Relaxed structures: GaAl2PSb2

In GaAl2PSb2, one P atom in 6 (next to 3 Al and 1 Ga) was replaced by S or Ge. All runs used one cell of 36 atoms, in which the atoms and the lattice relaxed.

GaAl2PSb2 (P3m1), relaxed in r2SCAN (our DFT code):
{"group": "P3m1", "cell": {"a": 4.19, "c": 20.594}, "sites": [["Al", "1a", 0, 0, 0.5148], ["Al", "1a", 0, 0, 0.986], ["Al", "1b", "1/3", "2/3", 0.6625], ["Al", "1c", "2/3", "1/3", 0.3374], ["Ga", "1b", "1/3", "2/3", 0.162], ["Ga", "1c", "2/3", "1/3", 0.8387], ["P", "1a", 0, 0, 0.6303], ["P", "1c", "2/3", "1/3", 0.954], ["Sb", "1a", 0, 0, 0.1156], ["Sb", "1b", "1/3", "2/3", 0.2901], ["Sb", "1b", "1/3", "2/3", 0.7919], ["Sb", "1c", "2/3", "1/3", 0.4666]]}

GaAl2PSb2 (P3m1), relaxed in PBEsol (our DFT code):
{"group": "P3m1", "cell": {"a": 4.177, "c": 20.529}, "sites": [["Al", "1a", 0, 0, 0.0144], ["Al", "1a", 0, 0, 0.4848], ["Al", "1b", "1/3", "2/3", 0.3376], ["Al", "1c", "2/3", "1/3", 0.6625], ["Ga", "1b", "1/3", "2/3", 0.8382], ["Ga", "1c", "2/3", "1/3", 0.1612], ["P", "1a", 0, 0, 0.3691], ["P", "1c", "2/3", "1/3", 0.0459], ["Sb", "1a", 0, 0, 0.8847], ["Sb", "1b", "1/3", "2/3", 0.2081], ["Sb", "1b", "1/3", "2/3", 0.7102], ["Sb", "1c", "2/3", "1/3", 0.5333]]}

GaAl2PSb2 (P3m1), relaxed in SG4 (VASP):
{"group": "P3m1", "cell": {"a": 4.169, "c": 20.503}, "sites": [["Al", "1a", 0, 0, 0.5159], ["Al", "1a", 0, 0, 0.985], ["Al", "1b", "1/3", "2/3", 0.6621], ["Al", "1c", "2/3", "1/3", 0.3378], ["Ga", "1b", "1/3", "2/3", 0.1615], ["Ga", "1c", "2/3", "1/3", 0.8389], ["P", "1a", 0, 0, 0.6314], ["P", "1c", "2/3", "1/3", 0.9541], ["Sb", "1a", 0, 0, 0.1148], ["Sb", "1b", "1/3", "2/3", 0.2896], ["Sb", "1b", "1/3", "2/3", 0.7917], ["Sb", "1c", "2/3", "1/3", 0.467]]}

GaAl2PSb2 (P3m1), relaxed in r2SCAN+D3(BJ) (our DFT code):
{"group": "P3m1", "cell": {"a": 4.17, "c": 20.498}, "sites": [["Al", "1a", 0, 0, 0.0142], ["Al", "1a", 0, 0, 0.4851], ["Al", "1b", "1/3", "2/3", 0.3376], ["Al", "1c", "2/3", "1/3", 0.6625], ["Ga", "1b", "1/3", "2/3", 0.838], ["Ga", "1c", "2/3", "1/3", 0.1612], ["P", "1a", 0, 0, 0.3695], ["P", "1c", "2/3", "1/3", 0.0459], ["Sb", "1a", 0, 0, 0.8845], ["Sb", "1b", "1/3", "2/3", 0.2082], ["Sb", "1b", "1/3", "2/3", 0.71], ["Sb", "1c", "2/3", "1/3", 0.5334]]}

GaAl2PSb2 (P3m1), relaxed in CAM-B3LYP (our DFT code):
{"group": "P3m1", "cell": {"a": 4.189, "c": 20.56}, "sites": [["Al", "1a", 0, 0, 0.5139], ["Al", "1a", 0, 0, 0.9868], ["Al", "1b", "1/3", "2/3", 0.6626], ["Al", "1c", "2/3", "1/3", 0.3373], ["Ga", "1b", "1/3", "2/3", 0.1624], ["Ga", "1c", "2/3", "1/3", 0.8383], ["P", "1a", 0, 0, 0.6295], ["P", "1c", "2/3", "1/3", 0.9539], ["Sb", "1a", 0, 0, 0.1164], ["Sb", "1b", "1/3", "2/3", 0.2907], ["Sb", "1b", "1/3", "2/3", 0.7919], ["Sb", "1c", "2/3", "1/3", 0.4665]]}

GaAl2PSb2 (P3m1), relaxed in HSE06 (our DFT code):
{"group": "P3m1", "cell": {"a": 4.189, "c": 20.59}, "sites": [["Al", "1a", 0, 0, 0.014], ["Al", "1a", 0, 0, 0.4852], ["Al", "1b", "1/3", "2/3", 0.3378], ["Al", "1c", "2/3", "1/3", 0.6623], ["Ga", "1b", "1/3", "2/3", 0.8379], ["Ga", "1c", "2/3", "1/3", 0.1614], ["P", "1a", 0, 0, 0.3698], ["P", "1c", "2/3", "1/3", 0.046], ["Sb", "1a", 0, 0, 0.8844], ["Sb", "1b", "1/3", "2/3", 0.2084], ["Sb", "1b", "1/3", "2/3", 0.7096], ["Sb", "1c", "2/3", "1/3", 0.5332]]}

S substituting for P (next to 3 Al and 1 Ga) in GaAl2PSb2 (P3m1), 1 in 6, spin-polarized, relaxed in r2SCAN (our DFT code):
{"group": "P31m", "cell": {"a": 7.288, "c": 20.503}, "sites": [["Al", "1a", 0, 0, 0.3376], ["Al", "2b", "1/3", "2/3", 0.3376], ["Al", "3c", 0, 0.3334, 0.5153], ["Al", "3c", 0, 0.3466, 0.9858], ["Al", "3c", 0, 0.6674, 0.6617], ["Ga", "1a", 0, 0, 0.8358], ["Ga", "2b", "1/3", "2/3", 0.8386], ["Ga", "3c", 0, 0.6655, 0.1615], ["P", "2b", "1/3", "2/3", 0.954], ["P", "3c", 0, 0.3335, 0.6313], ["S", "1a", 0, 0, 0.9542], ["Sb", "1a", 0, 0, 0.4674], ["Sb", "2b", "1/3", "2/3", 0.4673], ["Sb", "3c", 0, 0.332, 0.115], ["Sb", "3c", 0, 0.6652, 0.7924], ["Sb", "3c", 0, 0.6667, 0.2904]]}

S substituting for P (next to 3 Al and 1 Ga) in GaAl2PSb2 (P3m1), 1 in 6, spin-polarized, relaxed in PBEsol (our DFT code):
{"group": "P31m", "cell": {"a": 7.265, "c": 20.428}, "sites": [["Al", "1a", 0, 0, 0.6623], ["Al", "2b", "1/3", "2/3", 0.6623], ["Al", "3c", 0, 0.3324, 0.3385], ["Al", "3c", 0, 0.6552, 0.0148], ["Al", "3c", 0, 0.6666, 0.4843], ["Ga", "1a", 0, 0, 0.164], ["Ga", "2b", "1/3", "2/3", 0.1613], ["Ga", "3c", 0, 0.3347, 0.8387], ["P", "2b", "1/3", "2/3", 0.0459], ["P", "3c", 0, 0.6664, 0.368], ["S", "1a", 0, 0, 0.0455], ["Sb", "1a", 0, 0, 0.5325], ["Sb", "2b", "1/3", "2/3", 0.5325], ["Sb", "3c", 0, 0.3334, 0.7099], ["Sb", "3c", 0, 0.3349, 0.2076], ["Sb", "3c", 0, 0.6683, 0.8853]]}

S substituting for P (next to 3 Al and 1 Ga) in GaAl2PSb2 (P3m1), 1 in 6, spin-polarized, relaxed in r2SCAN+D3(BJ) (our DFT code):
{"group": "P31m", "cell": {"a": 7.252, "c": 20.397}, "sites": [["Al", "1a", 0, 0, 0.6624], ["Al", "2b", "1/3", "2/3", 0.6624], ["Al", "3c", 0, 0.3326, 0.3383], ["Al", "3c", 0, 0.6543, 0.0146], ["Al", "3c", 0, 0.6666, 0.4845], ["Ga", "1a", 0, 0, 0.1642], ["Ga", "2b", "1/3", "2/3", 0.1612], ["Ga", "3c", 0, 0.3346, 0.8386], ["P", "2b", "1/3", "2/3", 0.0458], ["P", "3c", 0, 0.6665, 0.3684], ["S", "1a", 0, 0, 0.0456], ["Sb", "1a", 0, 0, 0.5326], ["Sb", "2b", "1/3", "2/3", 0.5327], ["Sb", "3c", 0, 0.3334, 0.7097], ["Sb", "3c", 0, 0.3349, 0.2076], ["Sb", "3c", 0, 0.6682, 0.8852]]}

Ge substituting for P (next to 3 Al and 1 Ga) in GaAl2PSb2 (P3m1), 1 in 6, relaxed in r2SCAN (our DFT code):
{"group": "P31m", "cell": {"a": 7.258, "c": 20.71}, "sites": [["Al", "1a", 0, 0, 0.6612], ["Al", "2b", "1/3", "2/3", 0.6619], ["Al", "3c", 0, 0.3347, 0.3381], ["Al", "3c", 0, 0.6609, 0.0158], ["Al", "3c", 0, 0.6667, 0.485], ["Ga", "1a", 0, 0, 0.1596], ["Ga", "2b", "1/3", "2/3", 0.16], ["Ga", "3c", 0, 0.3313, 0.8372], ["Ge", "1a", 0, 0, 0.0429], ["P", "2b", "1/3", "2/3", 0.0455], ["P", "3c", 0, 0.6675, 0.3704], ["Sb", "1a", 0, 0, 0.5331], ["Sb", "2b", "1/3", "2/3", 0.5335], ["Sb", "3c", 0, 0.3324, 0.7097], ["Sb", "3c", 0, 0.3331, 0.2095], ["Sb", "3c", 0, 0.6637, 0.8847]]}

Ge substituting for P (next to 3 Al and 1 Ga) in GaAl2PSb2 (P3m1), 1 in 6, relaxed in PBEsol (our DFT code):
{"group": "P31m", "cell": {"a": 7.235, "c": 20.643}, "sites": [["Al", "1a", 0, 0, 0.661], ["Al", "2b", "1/3", "2/3", 0.6619], ["Al", "3c", 0, 0.3348, 0.3381], ["Al", "3c", 0, 0.66, 0.0162], ["Al", "3c", 0, 0.6666, 0.4846], ["Ga", "1a", 0, 0, 0.1593], ["Ga", "2b", "1/3", "2/3", 0.1601], ["Ga", "3c", 0, 0.3311, 0.8376], ["Ge", "1a", 0, 0, 0.0423], ["P", "2b", "1/3", "2/3", 0.0454], ["P", "3c", 0, 0.6676, 0.3698], ["Sb", "1a", 0, 0, 0.5329], ["Sb", "2b", "1/3", "2/3", 0.5334], ["Sb", "3c", 0, 0.3322, 0.7101], ["Sb", "3c", 0, 0.3328, 0.2094], ["Sb", "3c", 0, 0.6635, 0.8852]]}

Ge substituting for P (next to 3 Al and 1 Ga) in GaAl2PSb2 (P3m1), 1 in 6, relaxed in SG4 (VASP):
{"group": "P31m", "cell": {"a": 7.218, "c": 20.62}, "sites": [["Al", "1a", 0, 0, 0.3394], ["Al", "2b", "1/3", "2/3", 0.3383], ["Al", "3c", 0, 0.3335, 0.5163], ["Al", "3c", 0, 0.3406, 0.9832], ["Al", "3c", 0, 0.6652, 0.6617], ["Ga", "1a", 0, 0, 0.8409], ["Ga", "2b", "1/3", "2/3", 0.8402], ["Ga", "3c", 0, 0.6691, 0.1621], ["Ge", "1a", 0, 0, 0.958], ["P", "2b", "1/3", "2/3", 0.9546], ["P", "3c", 0, 0.3323, 0.6308], ["Sb", "1a", 0, 0, 0.4674], ["Sb", "2b", "1/3", "2/3", 0.4668], ["Sb", "3c", 0, 0.3367, 0.1141], ["Sb", "3c", 0, 0.6673, 0.7905], ["Sb", "3c", 0, 0.6679, 0.2895]]}

Ge substituting for P (next to 3 Al and 1 Ga) in GaAl2PSb2 (P3m1), 1 in 6, relaxed in r2SCAN+D3(BJ) (our DFT code):
{"group": "P31m", "cell": {"a": 7.221, "c": 20.614}, "sites": [["Al", "1a", 0, 0, 0.3389], ["Al", "2b", "1/3", "2/3", 0.3381], ["Al", "3c", 0, 0.3334, 0.5151], ["Al", "3c", 0, 0.3392, 0.9841], ["Al", "3c", 0, 0.6653, 0.6619], ["Ga", "1a", 0, 0, 0.8406], ["Ga", "2b", "1/3", "2/3", 0.84], ["Ga", "3c", 0, 0.6687, 0.1627], ["Ge", "1a", 0, 0, 0.9573], ["P", "2b", "1/3", "2/3", 0.9546], ["P", "3c", 0, 0.3325, 0.6298], ["Sb", "1a", 0, 0, 0.4668], ["Sb", "2b", "1/3", "2/3", 0.4665], ["Sb", "3c", 0, 0.3363, 0.1151], ["Sb", "3c", 0, 0.667, 0.7905], ["Sb", "3c", 0, 0.6676, 0.2902]]}

Ge substituting for P (next to 3 Al and 1 Ga) in GaAl2PSb2 (P3m1), 1 in 6, relaxed in HSE06 (our DFT code):
{"group": "P31m", "cell": {"a": 7.256, "c": 20.711}, "sites": [["Al", "1a", 0, 0, 0.339], ["Al", "2b", "1/3", "2/3", 0.3383], ["Al", "3c", 0, 0.3334, 0.5148], ["Al", "3c", 0, 0.3396, 0.9844], ["Al", "3c", 0, 0.6652, 0.6615], ["Ga", "1a", 0, 0, 0.8399], ["Ga", "2b", "1/3", "2/3", 0.84], ["Ga", "3c", 0, 0.6688, 0.1632], ["Ge", "1a", 0, 0, 0.957], ["P", "2b", "1/3", "2/3", 0.9546], ["P", "3c", 0, 0.3325, 0.6293], ["Sb", "1a", 0, 0, 0.467], ["Sb", "2b", "1/3", "2/3", 0.4667], ["Sb", "3c", 0, 0.3365, 0.1153], ["Sb", "3c", 0, 0.6666, 0.7901], ["Sb", "3c", 0, 0.6676, 0.2908]]}
